Relaxed structures: SnGe11

In SnGe11, one Ge atom in 44 (site 1 of 6) was replaced by B, Al or P. All runs used one cell of 48 atoms, in which the atoms and the lattice relaxed.

SnGe11 (P-4m2), relaxed in r2SCAN:
{"group": "P-4m2", "cell": {"a": 4.07, "c": 17.23}, "sites": [["Ge", "1b", 0.5, 0.5, 0], ["Ge", "2e", 0, 0, 0.1627], ["Ge", "2f", 0.5, 0.5, 0.3255], ["Ge", "2g", 0, 0.5, 0.0813], ["Ge", "2g", 0, 0.5, 0.4064], ["Ge", "2g", 0, 0.5, 0.756], ["Sn", "1d", 0, 0, 0.5]]}

SnGe11 (P-4m2), relaxed in PBEsol:
{"group": "P-4m2", "cell": {"a": 4.075, "c": 17.202}, "sites": [["Ge", "1b", 0.5, 0.5, 0], ["Ge", "2e", 0, 0, 0.1627], ["Ge", "2f", 0.5, 0.5, 0.3255], ["Ge", "2g", 0, 0.5, 0.0813], ["Ge", "2g", 0, 0.5, 0.4064], ["Ge", "2g", 0, 0.5, 0.756], ["Sn", "1d", 0, 0, 0.5]]}

SnGe11 (P-4m2), relaxed in HSE06:
{"group": "P-4m2", "cell": {"a": 4.07, "c": 17.287}, "sites": [["Ge", "1b", 0.5, 0.5, 0], ["Ge", "2e", 0, 0, 0.1629], ["Ge", "2f", 0.5, 0.5, 0.3258], ["Ge", "2g", 0, 0.5, 0.0814], ["Ge", "2g", 0, 0.5, 0.4068], ["Ge", "2g", 0, 0.5, 0.7557], ["Sn", "1d", 0, 0, 0.5]]}

B substituting for Ge (site 1 of 6) in SnGe11 (P-4m2), 1 in 44, relaxed in r2SCAN:
48
Lattice="0 8.0696 0 -8.061 0 0 4.0305 4.0348 17.1968" pbc="T T T"
Ge -3.982 2.045 1.323
Ge -0.048 2.045 1.323
Ge -3.982 6.024 1.323
Ge -0.048 6.024 1.323
Ge -3.995 8.07 2.709
Ge -0.035 8.07 2.709
Ge -4.033 4.035 2.766
Ge 0.002 4.035 2.766
Ge -6.046 8.07 4.107
Ge -6.046 4.035 4.173
Ge -2.015 4.035 4.17
Ge -2.015 8.07 4.163
Ge -6.046 2.007 5.567
Ge -2.015 2.016 5.579
Ge -6.046 6.063 5.567
Ge -2.015 6.054 5.579
Ge -4.029 2.017 6.979
Ge -0.001 2.017 6.979
Ge -4.029 6.053 6.979
Ge -0.001 6.053 6.979
Sn -4.013 4.035 8.621
Sn -0.017 4.035 8.621
Sn -4.03 8.07 8.609
Sn 0 8.07 8.609
Ge 2.015 4.035 10.231
Ge -2.015 8.07 10.244
Ge 2.015 8.07 10.238
Ge -2.015 4.035 10.308
Ge 2.015 6.048 11.629
Ge 2.015 10.091 11.629
Ge -2.015 6.089 11.689
Ge -2.015 10.05 11.689
Ge -4.06 6.101 13.083
Ge 0.029 6.101 13.083
Ge -4.06 10.038 13.083
Ge 0.029 10.038 13.083
Ge -4.048 4.035 14.408
Ge 0.018 4.035 14.408
Ge -4.249 8.07 14.584
Ge 0.219 8.07 14.584
Ge -2.015 4.035 15.802
Ge 2.015 4.035 15.839
Ge -2.015 8.07 15.764
B 2.015 8.07 15.803
Ge 2.015 6.27 17.015
Ge 2.015 9.869 17.015
Ge -2.015 6.07 17.188
Ge -2.015 10.069 17.188

B substituting for Ge (site 1 of 6) in SnGe11 (P-4m2), 1 in 44, relaxed in PBEsol:
48
Lattice="0 8.0653 0 -8.0613 0 0 4.0306 4.0327 17.1662" pbc="T T T"
Ge -3.978 2.045 1.314
Ge -0.053 2.045 1.314
Ge -3.978 6.02 1.314
Ge -0.053 6.02 1.314
Ge -3.993 8.065 2.699
Ge -0.038 8.065 2.699
Ge -4.034 4.033 2.76
Ge 0.003 4.033 2.76
Ge -6.046 8.065 4.092
Ge -6.046 4.033 4.165
Ge -2.015 4.033 4.16
Ge -2.015 8.065 4.155
Ge -6.046 2.004 5.556
Ge -2.015 2.015 5.569
Ge -2.015 6.05 5.569
Ge -6.046 6.061 5.556
Ge -4.03 2.016 6.967
Ge -0.001 2.016 6.967
Ge -4.03 6.05 6.967
Ge -0.001 6.05 6.967
Sn -4.01 4.033 8.609
Sn -0.021 4.033 8.609
Sn -4.032 8.065 8.596
Sn 0.001 8.065 8.596
Ge 2.015 4.033 10.211
Ge -2.015 8.065 10.224
Ge 2.015 8.065 10.222
Ge -2.015 4.033 10.298
Ge 2.015 6.044 11.611
Ge 2.015 10.087 11.611
Ge -2.015 6.089 11.675
Ge -2.015 10.041 11.675
Ge -4.061 6.102 13.064
Ge 0.03 6.102 13.064
Ge -4.061 10.029 13.064
Ge 0.03 10.029 13.064
Ge -4.05 4.033 14.384
Ge 0.019 4.033 14.384
Ge -4.259 8.065 14.569
Ge 0.228 8.065 14.569
Ge -2.015 8.065 15.729
Ge -2.015 4.033 15.773
Ge 2.015 4.033 15.817
B 2.015 8.065 15.774
Ge 2.015 6.276 16.975
Ge 2.015 9.855 16.975
Ge -2.015 6.068 17.157
Ge -2.015 10.062 17.157

B substituting for Ge (site 1 of 6) in SnGe11 (P-4m2), 1 in 44, relaxed in HSE06:
48
Lattice="0 8.078 0 -8.0687 0 0 4.0344 4.039 17.2451" pbc="T T T"
Ge -3.984 2.048 1.325
Ge -0.05 2.048 1.325
Ge -3.984 6.03 1.325
Ge -0.05 6.03 1.325
Ge -3.999 8.078 2.717
Ge -0.036 8.078 2.717
Ge -4.036 4.039 2.775
Ge 0.002 4.039 2.775
Ge -6.052 8.078 4.118
Ge -6.052 4.039 4.185
Ge -2.017 4.039 4.183
Ge -2.017 8.078 4.176
Ge -6.052 2.008 5.585
Ge -2.017 2.018 5.597
Ge -6.052 6.07 5.585
Ge -2.017 6.06 5.597
Ge -4.034 2.019 7.004
Ge -0.001 2.019 7.004
Ge -4.034 6.059 7.004
Ge -0.001 6.059 7.004
Sn -4.017 4.039 8.646
Sn -0.018 4.039 8.646
Sn -4.034 8.078 8.632
Sn -0.001 8.078 8.632
Ge -2.017 4.039 10.333
Ge 2.017 4.039 10.257
Ge -2.017 8.078 10.27
Ge 2.017 8.078 10.264
Ge -2.017 6.095 11.72
Ge 2.017 6.055 11.659
Ge -2.017 10.061 11.72
Ge 2.017 10.101 11.659
Ge -4.064 6.109 13.12
Ge 0.03 6.109 13.12
Ge -4.064 10.047 13.12
Ge 0.03 10.047 13.12
Ge -4.053 4.039 14.448
Ge 0.019 4.039 14.448
Ge -4.257 8.078 14.628
Ge 0.222 8.078 14.628
Ge -2.017 4.039 15.846
Ge -2.017 8.078 15.807
B 2.017 8.078 15.847
Ge 2.017 4.039 15.886
Ge 2.017 6.28 17.06
Ge 2.017 9.876 17.06
Ge -2.017 6.077 17.237
Ge -2.017 10.079 17.237

Al substituting for Ge (site 1 of 6) in SnGe11 (P-4m2), 1 in 44, relaxed in r2SCAN:
48
Lattice="0 8.1332 0 -8.1229 0 0 4.0614 4.0666 17.3126" pbc="T T T"
Ge -4.052 2.016 1.405
Ge -0.009 2.016 1.405
Ge -4.052 6.117 1.405
Ge -0.009 6.117 1.405
Ge -4.063 4.067 2.8
Ge 0.002 4.067 2.8
Ge -4.078 8.133 2.83
Ge 0.017 8.133 2.83
Ge -6.092 4.067 4.212
Ge -2.031 4.067 4.209
Ge -6.092 8.133 4.241
Ge -2.031 8.133 4.215
Ge -6.092 2.038 5.634
Ge -2.031 2.034 5.629
Ge -6.092 6.095 5.634
Ge -2.031 6.099 5.629
Ge -4.062 2.034 7.03
Ge 0 2.034 7.03
Ge -4.062 6.099 7.03
Ge 0 6.099 7.03
Sn -4.068 4.067 8.651
Sn 0.007 4.067 8.651
Sn -4.063 8.133 8.656
Sn 0.002 8.133 8.656
Ge -2.031 4.067 10.26
Ge 2.031 4.067 10.291
Ge -2.031 8.133 10.29
Ge 2.031 8.133 10.296
Ge -2.031 6.082 11.662
Ge 2.031 6.098 11.694
Ge -2.031 10.184 11.662
Ge 2.031 10.169 11.694
Ge -4.043 6.107 13.097
Ge -0.018 6.107 13.097
Ge -4.043 10.159 13.097
Ge -0.018 10.159 13.097
Ge -4.071 4.067 14.505
Ge 0.009 4.067 14.505
Ge -4.07 8.133 14.495
Ge 0.008 8.133 14.495
Ge -2.031 4.067 15.908
Ge 2.031 4.067 15.948
Ge -2.031 8.133 15.871
Al 2.031 8.133 15.908
Ge -2.031 6.109 17.308
Ge 2.031 6.11 17.31
Ge -2.031 10.158 17.308
Ge 2.031 10.157 17.31

Al substituting for Ge (site 1 of 6) in SnGe11 (P-4m2), 1 in 44, relaxed in PBEsol:
48
Lattice="0 8.1317 0 -8.1268 0 0 4.0634 4.0658 17.2937" pbc="T T T"
Ge -2.032 2.043 -0.001
Ge -2.032 6.089 -0.001
Ge -4.055 2.015 1.402
Ge -0.008 2.015 1.402
Ge -4.055 6.117 1.402
Ge -0.008 6.117 1.402
Ge -4.065 4.066 2.796
Ge 0.001 4.066 2.796
Ge -4.081 8.132 2.828
Ge 0.017 8.132 2.828
Ge -6.095 4.066 4.206
Ge -2.032 4.066 4.203
Ge -6.095 8.132 4.237
Ge -2.032 8.132 4.21
Ge -6.095 2.038 5.629
Ge -2.032 2.034 5.624
Ge -6.095 6.093 5.629
Ge -2.032 6.097 5.624
Ge -4.064 2.033 7.022
Ge 0 2.033 7.022
Ge -4.064 6.099 7.022
Ge 0 6.099 7.022
Sn -4.073 4.066 8.643
Sn 0.009 4.066 8.643
Sn -4.066 8.132 8.649
Sn 0.003 8.132 8.649
Ge -2.032 4.066 10.245
Ge 2.032 4.066 10.282
Ge -2.032 8.132 10.278
Ge 2.032 8.132 10.286
Ge -2.032 6.08 11.649
Ge -2.032 10.184 11.649
Ge 2.032 6.096 11.684
Ge 2.032 10.167 11.684
Ge -4.045 6.106 13.083
Ge -0.019 6.106 13.083
Ge -4.045 10.158 13.083
Ge -0.019 10.158 13.083
Ge -4.073 4.066 14.489
Ge 0.01 4.066 14.489
Ge -4.071 8.132 14.48
Ge 0.008 8.132 14.48
Ge -2.032 4.066 15.89
Ge 2.032 4.066 15.929
Ge -2.032 8.132 15.852
Al 2.032 8.132 15.888
Ge -2.032 6.108 17.289
Ge -2.032 10.155 17.289

Al substituting for Ge (site 1 of 6) in SnGe11 (P-4m2), 1 in 44, relaxed in HSE06:
48
Lattice="0 8.1366 0 -8.1271 0 0 4.0636 4.0683 17.3891" pbc="T T T"
Ge -2.032 2.043 0.002
Ge -2.032 6.093 0.002
Ge -4.055 2.017 1.412
Ge -0.008 2.017 1.412
Ge -4.055 6.119 1.412
Ge -0.008 6.119 1.412
Ge -4.066 4.068 2.816
Ge 0.002 4.068 2.816
Ge -4.08 8.137 2.845
Ge 0.017 8.137 2.845
Ge -6.095 4.068 4.234
Ge -2.032 4.068 4.23
Ge -2.032 8.137 4.236
Ge -6.095 8.137 4.262
Ge -6.095 2.039 5.664
Ge -2.032 2.035 5.658
Ge -6.095 6.098 5.664
Ge -2.032 6.101 5.658
Ge -4.064 2.035 7.065
Ge 0 2.035 7.065
Ge -4.064 6.102 7.065
Ge 0 6.102 7.065
Sn -4.071 4.068 8.689
Sn 0.007 4.068 8.689
Sn -4.065 8.137 8.693
Sn 0.002 8.137 8.693
Ge -2.032 4.068 10.3
Ge 2.032 4.068 10.33
Ge -2.032 8.137 10.331
Ge 2.032 8.137 10.338
Ge -2.032 6.085 11.708
Ge 2.032 6.099 11.74
Ge -2.032 10.188 11.708
Ge 2.032 10.174 11.74
Ge -4.046 6.109 13.152
Ge -0.018 6.109 13.152
Ge -4.046 10.164 13.152
Ge -0.018 10.164 13.152
Ge -4.073 4.068 14.567
Ge 0.009 4.068 14.567
Ge -4.071 8.137 14.554
Ge 0.008 8.137 14.554
Ge -2.032 8.137 15.942
Ge -2.032 4.068 15.978
Ge 2.032 4.068 16.017
Al 2.032 8.137 15.979
Ge -2.032 6.111 17.385
Ge -2.032 10.162 17.385

P substituting for Ge (site 1 of 6) in SnGe11 (P-4m2), 1 in 44, relaxed in r2SCAN:
48
Lattice="0 8.1636 0 -8.157 0 0 4.0785 4.0818 17.1777" pbc="T T T"
Ge -6.118 2.037 0.002
Ge -6.118 6.127 0.002
Ge -4.076 2.063 1.383
Ge -0.002 2.063 1.383
Ge -4.076 6.1 1.383
Ge -0.002 6.1 1.383
Ge -4.075 4.082 2.801
Ge -0.003 4.082 2.801
Ge -4.052 8.164 2.762
Ge -0.026 8.164 2.762
Ge -6.118 4.082 4.193
Ge -2.039 4.082 4.199
Ge -6.118 8.164 4.152
Ge -2.039 8.164 4.19
Ge -6.118 2.034 5.579
Ge -2.039 2.038 5.592
Ge -6.118 6.129 5.579
Ge -2.039 6.125 5.592
Ge -4.079 2.042 6.98
Ge 0.001 2.042 6.98
Ge -4.079 6.121 6.98
Ge 0.001 6.121 6.98
Sn -4.066 4.082 8.599
Sn -0.012 4.082 8.599
Sn -4.077 8.164 8.586
Sn -0.002 8.164 8.586
Ge -2.039 4.082 10.243
Ge 2.039 4.082 10.193
Ge -2.039 8.164 10.199
Ge 2.039 8.164 10.191
Ge 2.039 6.125 11.578
Ge -2.039 6.151 11.62
Ge -2.039 10.176 11.62
Ge 2.039 10.202 11.578
Ge -4.101 6.126 13.001
Ge 0.022 6.126 13.001
Ge -4.101 10.201 13.001
Ge 0.022 10.201 13.001
Ge -4.073 4.082 14.379
Ge -0.005 4.082 14.379
Ge -4.097 8.164 14.415
Ge 0.018 8.164 14.415
Ge 2.039 4.082 15.749
Ge -2.039 4.082 15.781
Ge -2.039 8.164 15.811
P 2.039 8.164 15.783
Ge 2.039 6.141 17.147
Ge 2.039 10.186 17.147

P substituting for Ge (site 1 of 6) in SnGe11 (P-4m2), 1 in 44, relaxed in PBEsol:
48
Lattice="0 8.168 0 -8.1555 0 0 4.0778 4.084 17.1454" pbc="T T T"
Ge -6.117 2.036 0.002
Ge -6.117 6.132 0.002
Ge -4.076 2.066 1.382
Ge -0.002 2.066 1.382
Ge -4.076 6.102 1.382
Ge -0.002 6.102 1.382
Ge -4.075 4.084 2.799
Ge -0.003 4.084 2.799
Ge -4.049 8.168 2.754
Ge -0.029 8.168 2.754
Ge -6.117 8.168 4.14
Ge -6.117 4.084 4.188
Ge -2.039 4.084 4.193
Ge -2.039 8.168 4.184
Ge -6.117 2.034 5.568
Ge -2.039 2.039 5.581
Ge -6.117 6.134 5.568
Ge -2.039 6.129 5.581
Ge -4.079 2.044 6.968
Ge 0.001 2.044 6.968
Ge -4.079 6.124 6.968
Ge 0.001 6.124 6.968
Sn -4.063 4.084 8.582
Sn -0.015 4.084 8.582
Sn -4.076 8.168 8.569
Sn -0.001 8.168 8.569
Ge -2.039 4.084 10.231
Ge 2.039 4.084 10.169
Ge -2.039 8.168 10.178
Ge 2.039 8.168 10.172
Ge 2.039 6.127 11.552
Ge -2.039 6.158 11.6
Ge -2.039 10.178 11.6
Ge 2.039 10.209 11.552
Ge -4.102 6.128 12.976
Ge 0.024 6.128 12.976
Ge -4.102 10.208 12.976
Ge 0.024 10.208 12.976
Ge -4.071 4.084 14.352
Ge -0.006 4.084 14.352
Ge -4.102 8.168 14.385
Ge 0.024 8.168 14.385
Ge 2.039 4.084 15.719
Ge -2.039 4.084 15.752
Ge -2.039 8.168 15.783
P 2.039 8.168 15.756
Ge 2.039 6.147 17.116
Ge 2.039 10.189 17.116

P substituting for Ge (site 1 of 6) in SnGe11 (P-4m2), 1 in 44, relaxed in HSE06:
48
Lattice="0 8.1563 0 -8.1638 0 0 4.0819 4.0781 17.261" pbc="T T T"
Ge -6.123 2.035 0.004
Ge -6.123 6.122 0.004
Ge -4.08 2.061 1.391
Ge -0.002 2.061 1.391
Ge -4.08 6.096 1.391
Ge -0.002 6.096 1.391
Ge -4.079 4.078 2.819
Ge -0.002 4.078 2.819
Ge -4.056 8.156 2.779
Ge -0.026 8.156 2.779
Ge -6.123 4.078 4.218
Ge -2.041 4.078 4.223
Ge -6.123 8.156 4.175
Ge -2.041 8.156 4.212
Ge -6.123 2.031 5.612
Ge -2.041 2.036 5.625
Ge -6.123 6.125 5.612
Ge -2.041 6.12 5.625
Ge -4.083 2.041 7.02
Ge 0.001 2.041 7.02
Ge -4.083 6.115 7.02
Ge 0.001 6.115 7.02
Sn -4.069 4.078 8.641
Sn -0.013 4.078 8.641
Sn -4.079 8.156 8.629
Sn -0.003 8.156 8.629
Ge 2.041 4.078 10.235
Ge -2.041 8.156 10.242
Ge 2.041 8.156 10.233
Ge -2.041 4.078 10.284
Ge 2.041 6.119 11.63
Ge 2.041 10.194 11.63
Ge -2.041 6.145 11.671
Ge -2.041 10.168 11.671
Ge -4.104 6.121 13.059
Ge 0.022 6.121 13.059
Ge -4.104 10.191 13.059
Ge 0.022 10.191 13.059
Ge -4.077 4.078 14.447
Ge -0.005 4.078 14.447
Ge -4.103 8.156 14.486
Ge 0.021 8.156 14.486
Ge 2.041 4.078 15.824
Ge -2.041 4.078 15.856
Ge -2.041 8.156 15.885
P 2.041 8.156 15.855
Ge 2.041 6.139 17.229
Ge 2.041 10.174 17.229
